Magnetic moments of Cs2Rb4Co2O5 (P42/mnm)

The starting structure is that of Rb2K4Co2O5 (P42/mnm), with Rb replaced by Cs, and K replaced by Rb.

VASP relaxed the atoms and the lattice in PBE+U, with PBE PAW potentials (O, Co, Rb_sv, Cs_sv), a 520 eV cutoff, Gaussian smearing of 0.05 eV, U = 3.32 eV on Co d and 3×3×2 k-points along the computed cell's own vectors. r2SCAN was run once at that geometry, with no U, from the same starting spins. The spins are collinear and spin–orbit coupling is left out, so no moment has an orbital part. An atom's moment is the part within a sphere round it, so the atoms' moments needn't add up to the cell's. In a test, such moments on V to Ni lay typically 0.2 to 0.4 μB from measured ordered moments. In a test, a search of spin orders like the one below ended with antiparallel spins for three in four known antiferromagnets, and with parallel ones for seven in eight ferromagnets.

Computing times, on virtual CPUs of a shared server
Method | k-points | Work | Runs | Total CPU time
PBE+U (VASP) | 3×3×2 | 1 cell of 26 atoms, relaxed | 6 | 2.6 h
r2SCAN (VASP) | 3×3×2 | 1 cell of 26 atoms, fixed geometry | 1 | 59 min
A total includes any relaxation, mostly from another method's geometry, and further runs for band edges, spin states, other properties or references, whose cells and meshes can differ.

The PBE+U formation energy is against the pure elements, each relaxed by the same method but with no U on Co. It includes the fitted corrections of Wang et al. (2021) that the Materials Project uses: −0.687 eV for each O and −1.638 eV for each Co. In a test on known compounds, such values lay typically 0.05 eV per atom from measured enthalpies, and over 0.18 in one case of ten. It doesn't show whether the crystal is stable against other compounds.

The crystal is tetragonal (P42/mnm). Its 26-atom cell in JSON:
{"lattice_angstrom": [[7.0711, 0.0, 0.0], [0.0, 7.0711, 0.0], [0.0, 0.0, 12.3421]], "species": ["O", "O", "O", "O", "O", "O", "O", "O", "O", "O", "Co", "Co", "Co", "Co", "Rb", "Rb", "Rb", "Rb", "Rb", "Rb", "Rb", "Rb", "Cs", "Cs", "Cs", "Cs"], "fractional": [[0.0, 0.0, 0.5], [0.5, 0.5, 0.0], [0.2742, 0.2742, 0.3653], [0.7258, 0.7258, 0.3653], [0.2742, 0.2742, 0.6347], [0.7742, 0.2258, 0.8653], [0.2258, 0.7742, 0.8653], [0.2258, 0.7742, 0.1347], [0.7258, 0.7258, 0.6347], [0.7742, 0.2258, 0.1347], [0.6977, 0.3023, 0.0], [0.1977, 0.1977, 0.5], [0.8023, 0.8023, 0.5], [0.3023, 0.6977, 0.0], [0.0, 0.5, 0.25], [0.0, 0.5, 0.75], [0.5, 0.5, 0.7766], [0.0, 0.0, 0.2766], [0.0, 0.0, 0.7234], [0.5, 0.5, 0.2234], [0.5, 0.0, 0.25], [0.5, 0.0, 0.75], [0.8116, 0.8116, 0.0], [0.6884, 0.3116, 0.5], [0.3116, 0.6884, 0.5], [0.1884, 0.1884, 0.0]]}

Spin moments in μB, in the same order of atoms:
PBE+U: 0.00 0.00 0.14 −0.14 0.14 0.14 −0.14 −0.14 −0.14 0.14 2.52 2.52 −2.52 −2.52 0.00 0.00 0.00 0.00 0.00 0.00 0.00 0.00 0.00 0.00 0.00 0.00
r2SCAN: 0.00 0.00 0.19 −0.19 0.19 0.19 −0.19 −0.19 −0.19 0.19 2.45 2.45 −2.45 −2.45 0.00 0.00 0.00 0.00 0.00 0.00 0.00 0.00 0.00 0.00 0.00 0.00

Property | Method and value
Net spin moment of the 26-atom cell | PBE+U gives 0.00 μB, r2SCAN gives 0.00 μB
Formation energy | PBE+U gives −1.379 eV/atom
Volume | PBE+U gives 23.74 Å³ per atom

In PBE+U the state given has antiparallel spins that cancel, and a gap at the computed k-points. Its spins started with sizes of 4 μB on Co. The crystal was first relaxed from a start with parallel spins, and two other patterns of signs were then tried at that geometry. The lower lay 48 meV per atom of Co below the first state, so it was relaxed in its turn and is the one given. The first had parallel spins, with a net moment of 12.00 μB for this cell. An order that wasn't tried may lie lower. The relaxation kept the symmetry of the atoms and their starting spins. Any distortions of under 0.02 Å were then averaged out.